Relaxed structures: TiSiO4

In TiSiO4, one Si atom in 6 (site 2 of 2) was replaced by Al, Ga or Sb. All runs used one cell of 36 atoms, in which the atoms and the lattice relaxed.

Al substituting for Si (site 2 of 2) in TiSiO4 (P2), 1 in 6, spin-polarized, relaxed in PBEsol (VASP):
{"group": "C2", "cell": {"a": 11.786, "b": 10.731, "c": 11.053, "beta": 121.69}, "sites": [["Al", "2a", 0, 0.5137, 0], ["O", "4c", 0.053, 0.4192, 0.9092], ["O", "4c", 0.0587, 0.9248, 0.9252], ["O", "4c", 0.1037, 0.8456, 0.3736], ["O", "4c", 0.1092, 0.36, 0.3935], ["O", "4c", 0.1171, 0.1036, 0.1166], ["O", "4c", 0.1285, 0.6071, 0.1264], ["O", "4c", 0.1412, 0.2205, 0.7882], ["O", "4c", 0.142, 0.9819, 0.7238], ["O", "4c", 0.1497, 0.4882, 0.7253], ["O", "4c", 0.1566, 0.722, 0.8117], ["O", "4c", 0.2056, 0.1566, 0.6], ["O", "4c", 0.2178, 0.672, 0.6167], ["Si", "2a", 0, 0.0132, 0], ["Si", "4c", 0.2171, 0.1159, 0.7484], ["Si", "4c", 0.2269, 0.6213, 0.7605], ["Ti", "4c", 0.06, 0.3718, 0.7604], ["Ti", "4c", 0.0643, 0.8667, 0.7749], ["Ti", "4c", 0.2494, 0.2595, 0.5005]]}

Ga substituting for Si (site 2 of 2) in TiSiO4 (P2), 1 in 6, spin-polarized, relaxed in PBEsol (VASP):
{"group": "C2", "cell": {"a": 11.675, "b": 10.707, "c": 10.973, "beta": 121.79}, "sites": [["Ga", "2a", 0, 0.9854, 0], ["O", "4c", 0.0076, 0.3955, 0.1229], ["O", "4c", 0.0224, 0.8843, 0.1442], ["O", "4c", 0.0734, 0.5152, 0.7231], ["O", "4c", 0.0765, 0.0216, 0.7253], ["O", "4c", 0.0978, 0.328, 0.3908], ["O", "4c", 0.1054, 0.8408, 0.4144], ["O", "4c", 0.1343, 0.5741, 0.0678], ["O", "4c", 0.1455, 0.7837, 0.7894], ["O", "4c", 0.1492, 0.0844, 0.0708], ["O", "4c", 0.1571, 0.2815, 0.8122], ["O", "4c", 0.2328, 0.6379, 0.6223], ["O", "4c", 0.2363, 0.1509, 0.6316], ["Si", "2a", 0, 0.4862, 0], ["Si", "4c", 0.0238, 0.8845, 0.7401], ["Si", "4c", 0.0326, 0.3802, 0.7568], ["Ti", "4c", 0.2031, 0.6305, 0.7695], ["Ti", "4c", 0.2112, 0.1332, 0.7793], ["Ti", "4c", 0.2487, 0.2378, 0.4977]]}

Sb substituting for Si (site 2 of 2) in TiSiO4 (P2), 1 in 6, spin-polarized, relaxed in PBEsol (VASP):
{"group": "C2", "cell": {"a": 11.621, "b": 10.73, "c": 9.453, "beta": 116.21}, "sites": [["O", "4c", 0.0373, 0.8901, 0.1496], ["O", "4c", 0.0603, 0.4436, 0.1675], ["O", "4c", 0.0713, 0.001, 0.6942], ["O", "4c", 0.0959, 0.4987, 0.7032], ["O", "4c", 0.097, 0.2695, 0.8082], ["O", "4c", 0.1035, 0.8187, 0.4395], ["O", "4c", 0.1108, 0.3462, 0.4417], ["O", "4c", 0.1244, 0.0696, 0.0226], ["O", "4c", 0.1323, 0.764, 0.7842], ["O", "4c", 0.1771, 0.5854, 0.0078], ["O", "4c", 0.2223, 0.1393, 0.3425], ["O", "4c", 0.2456, 0.6612, 0.3183], ["Sb", "2a", 0, 0.5658, 0], ["Si", "2a", 0, 0.9842, 0], ["Si", "4c", 0.0068, 0.3896, 0.7243], ["Si", "4c", 0.0175, 0.8672, 0.7197], ["Ti", "4c", 0.1762, 0.1255, 0.8057], ["Ti", "4c", 0.2149, 0.6163, 0.8025], ["Ti", "4c", 0.2453, 0.2391, 0.5062]]}
